Relaxed structures: NbRuNiCu

In NbRuNiCu, a fraction x of the Nb atoms was replaced by Ta. Every composition used one cell of 12 atoms with 3 of these sites, and the atoms and the lattice relaxed.

NbRuNiCu (P-1), relaxed in r2SCAN (our DFT code):
{"group": "P-1", "cell": {"a": 3.516, "b": 3.769, "c": 3.986, "alpha": 90.0, "beta": 90.04, "gamma": 90.02}, "sites": [["Cu", "1g", 0, 0.5, 0.5], ["Nb", "1a", 0, 0, 0], ["Ni", "1f", 0.5, 0, 0.5], ["Ru", "1e", 0.5, 0.5, 0]]}

NbRuNiCu (P-1), relaxed in PBEsol (our DFT code):
{"group": "P-1", "cell": {"a": 3.515, "b": 3.745, "c": 3.954, "alpha": 90.0, "beta": 90.03, "gamma": 90.01}, "sites": [["Cu", "1g", 0, 0.5, 0.5], ["Nb", "1a", 0, 0, 0], ["Ni", "1f", 0.5, 0, 0.5], ["Ru", "1e", 0.5, 0.5, 0]]}

NbRuNiCu (P-1), relaxed in N12 (VASP):
{"group": "P-1", "cell": {"a": 3.495, "b": 3.76, "c": 3.997, "alpha": 90.0, "beta": 90.03, "gamma": 90.02}, "sites": [["Cu", "1g", 0, 0.5, 0.5], ["Nb", "1a", 0, 0, 0], ["Ni", "1f", 0.5, 0, 0.5], ["Ru", "1e", 0.5, 0.5, 0]]}

NbRuNiCu (P-1), relaxed in r2SCAN+rVV10 (our DFT code):
{"group": "P-1", "cell": {"a": 3.508, "b": 3.758, "c": 3.969, "alpha": 90.0, "beta": 90.04, "gamma": 90.02}, "sites": [["Cu", "1g", 0, 0.5, 0.5], ["Nb", "1a", 0, 0, 0], ["Ni", "1f", 0.5, 0, 0.5], ["Ru", "1e", 0.5, 0.5, 0]]}

NbRuNiCu (P-1), relaxed in HSE06 (our DFT code):
{"group": "P-1", "cell": {"a": 3.465, "b": 3.769, "c": 4.02, "alpha": 90.01, "beta": 90.04, "gamma": 90.01}, "sites": [["Cu", "1g", 0, 0.5, 0.5], ["Nb", "1a", 0, 0, 0], ["Ni", "1f", 0.5, 0, 0.5], ["Ru", "1e", 0.5, 0.5, 0]]}

NbRuNiCu (P-1), relaxed in HSE12s (our DFT code):
{"group": "P-1", "cell": {"a": 3.441, "b": 3.769, "c": 4.026, "alpha": 90.01, "beta": 90.03, "gamma": 90.01}, "sites": [["Cu", "1g", 0, 0.5, 0.5], ["Nb", "1a", 0, 0, 0], ["Ni", "1f", 0.5, 0, 0.5], ["Ru", "1e", 0.5, 0.5, 0]]}

TaNb2Ru3Ni3Cu3 (P-1), relaxed in PBEsol (our DFT code):
{"group": "P-1", "cell": {"a": 5.14, "b": 5.287, "c": 6.48, "alpha": 84.52, "beta": 86.99, "gamma": 62.98}, "sites": [["Cu", "1e", 0.5, 0.5, 0], ["Cu", "2i", 0.1667, 0.1663, 0.333], ["Nb", "2i", 0.3329, 0.3329, 0.666], ["Ni", "1c", 0, 0.5, 0], ["Ni", "2i", 0.3325, 0.8338, 0.6674], ["Ru", "1d", 0.5, 0, 0], ["Ru", "2i", 0.1681, 0.6657, 0.3338], ["Ta", "1a", 0, 0, 0]]}

TaNb2Ru3Ni3Cu3 (P-1), relaxed in N12 (VASP):
{"group": "P-1", "cell": {"a": 5.137, "b": 5.305, "c": 6.504, "alpha": 83.73, "beta": 86.53, "gamma": 63.42}, "sites": [["Cu", "1e", 0.5, 0.5, 0], ["Cu", "2i", 0.1665, 0.1666, 0.3328], ["Nb", "2i", 0.3327, 0.3328, 0.6658], ["Ni", "1c", 0, 0.5, 0], ["Ni", "2i", 0.332, 0.834, 0.6678], ["Ru", "1d", 0.5, 0, 0], ["Ru", "2i", 0.1684, 0.6659, 0.3336], ["Ta", "1a", 0, 0, 0]]}

TaNb2Ru3Ni3Cu3 (P-1), relaxed in r2SCAN+rVV10 (our DFT code):
{"group": "P-1", "cell": {"a": 5.144, "b": 5.292, "c": 6.492, "alpha": 84.25, "beta": 86.74, "gamma": 63.16}, "sites": [["Cu", "1e", 0.5, 0.5, 0], ["Cu", "2i", 0.1666, 0.1664, 0.3328], ["Nb", "2i", 0.3328, 0.3329, 0.666], ["Ni", "1c", 0, 0.5, 0], ["Ni", "2i", 0.3323, 0.8339, 0.6676], ["Ru", "1d", 0.5, 0, 0], ["Ru", "2i", 0.1681, 0.6659, 0.3337], ["Ta", "1a", 0, 0, 0]]}

TaNb2Ru3Ni3Cu3 (P-1), relaxed in HSE06 (our DFT code):
{"group": "P-1", "cell": {"a": 5.126, "b": 5.304, "c": 6.51, "alpha": 83.08, "beta": 86.02, "gamma": 63.82}, "sites": [["Cu", "1e", 0.5, 0.5, 0], ["Cu", "2i", 0.1668, 0.1663, 0.333], ["Nb", "2i", 0.3327, 0.3328, 0.666], ["Ni", "1c", 0, 0.5, 0], ["Ni", "2i", 0.3322, 0.8341, 0.6675], ["Ru", "1d", 0.5, 0, 0], ["Ru", "2i", 0.1689, 0.6653, 0.3341], ["Ta", "1a", 0, 0, 0]]}

TaNb2Ru3Ni3Cu3 (P-1), relaxed in HSE12s (our DFT code):
{"group": "P-1", "cell": {"a": 5.11, "b": 5.292, "c": 6.501, "alpha": 82.67, "beta": 85.68, "gamma": 64.09}, "sites": [["Cu", "1e", 0.5, 0.5, 0], ["Cu", "2i", 0.1669, 0.1664, 0.3331], ["Nb", "2i", 0.3326, 0.3328, 0.666], ["Ni", "1c", 0, 0.5, 0], ["Ni", "2i", 0.332, 0.8341, 0.6676], ["Ru", "1d", 0.5, 0, 0], ["Ru", "2i", 0.1691, 0.6654, 0.3341], ["Ta", "1a", 0, 0, 0]]}

Ta2NbRu3Ni3Cu3 (P-1), relaxed in PBEsol (our DFT code):
{"group": "P-1", "cell": {"a": 5.144, "b": 5.283, "c": 6.481, "alpha": 84.54, "beta": 86.88, "gamma": 63.01}, "sites": [["Cu", "1h", 0.5, 0.5, 0.5], ["Cu", "2i", 0.1666, 0.167, 0.8337], ["Nb", "1b", 0, 0, 0.5], ["Ni", "1g", 0, 0.5, 0.5], ["Ni", "2i", 0.3342, 0.8329, 0.1659], ["Ru", "1f", 0.5, 0, 0.5], ["Ru", "2i", 0.1653, 0.6676, 0.8329], ["Ta", "2i", 0.3338, 0.3338, 0.1672]]}

Ta2NbRu3Ni3Cu3 (P-1), relaxed in HSE06 (our DFT code):
{"group": "P-1", "cell": {"a": 5.131, "b": 5.299, "c": 6.512, "alpha": 83.07, "beta": 85.84, "gamma": 63.89}, "sites": [["Cu", "1h", 0.5, 0.5, 0.5], ["Cu", "2i", 0.1665, 0.167, 0.8336], ["Nb", "1b", 0, 0, 0.5], ["Ni", "1g", 0, 0.5, 0.5], ["Ni", "2i", 0.3344, 0.8328, 0.1658], ["Ru", "1f", 0.5, 0, 0.5], ["Ru", "2i", 0.1648, 0.6679, 0.8327], ["Ta", "2i", 0.3339, 0.3339, 0.1673]]}

Ta2NbRu3Ni3Cu3 (P-1), relaxed in HSE12s (our DFT code):
{"group": "P-1", "cell": {"a": 5.116, "b": 5.286, "c": 6.504, "alpha": 82.64, "beta": 85.44, "gamma": 64.18}, "sites": [["Cu", "1h", 0.5, 0.5, 0.5], ["Cu", "2i", 0.1664, 0.1669, 0.8335], ["Nb", "1b", 0, 0, 0.5], ["Ni", "1g", 0, 0.5, 0.5], ["Ni", "2i", 0.3345, 0.8327, 0.1658], ["Ru", "1f", 0.5, 0, 0.5], ["Ru", "2i", 0.1647, 0.6678, 0.8327], ["Ta", "2i", 0.334, 0.334, 0.1673]]}

TaRuNiCu (P-1), relaxed in r2SCAN (our DFT code):
{"group": "P-1", "cell": {"a": 3.503, "b": 3.786, "c": 3.973, "alpha": 90.0, "beta": 89.98, "gamma": 89.98}, "sites": [["Cu", "1g", 0, 0.5, 0.5], ["Ni", "1f", 0.5, 0, 0.5], ["Ru", "1e", 0.5, 0.5, 0], ["Ta", "1a", 0, 0, 0]]}

TaRuNiCu (P-1), relaxed in PBEsol (our DFT code):
{"group": "P-1", "cell": {"a": 3.508, "b": 3.765, "c": 3.944, "alpha": 90.0, "beta": 89.99, "gamma": 89.98}, "sites": [["Cu", "1g", 0, 0.5, 0.5], ["Ni", "1f", 0.5, 0, 0.5], ["Ru", "1e", 0.5, 0.5, 0], ["Ta", "1a", 0, 0, 0]]}

TaRuNiCu (P-1), relaxed in r2SCAN+rVV10 (our DFT code):
{"group": "P-1", "cell": {"a": 3.496, "b": 3.775, "c": 3.956, "alpha": 90.0, "beta": 89.98, "gamma": 89.98}, "sites": [["Cu", "1g", 0, 0.5, 0.5], ["Ni", "1f", 0.5, 0, 0.5], ["Ru", "1e", 0.5, 0.5, 0], ["Ta", "1a", 0, 0, 0]]}

TaRuNiCu (P-1), relaxed in HSE06 (our DFT code):
{"group": "P-1", "cell": {"a": 3.454, "b": 3.8, "c": 4.011, "alpha": 89.99, "beta": 89.97, "gamma": 89.99}, "sites": [["Cu", "1g", 0, 0.5, 0.5], ["Ni", "1f", 0.5, 0, 0.5], ["Ru", "1e", 0.5, 0.5, 0], ["Ta", "1a", 0, 0, 0]]}

TaRuNiCu (P-1), relaxed in HSE12s (our DFT code):
{"group": "P-1", "cell": {"a": 3.425, "b": 3.807, "c": 4.018, "alpha": 90.0, "beta": 89.96, "gamma": 89.99}, "sites": [["Cu", "1g", 0, 0.5, 0.5], ["Ni", "1f", 0.5, 0, 0.5], ["Ru", "1e", 0.5, 0.5, 0], ["Ta", "1a", 0, 0, 0]]}
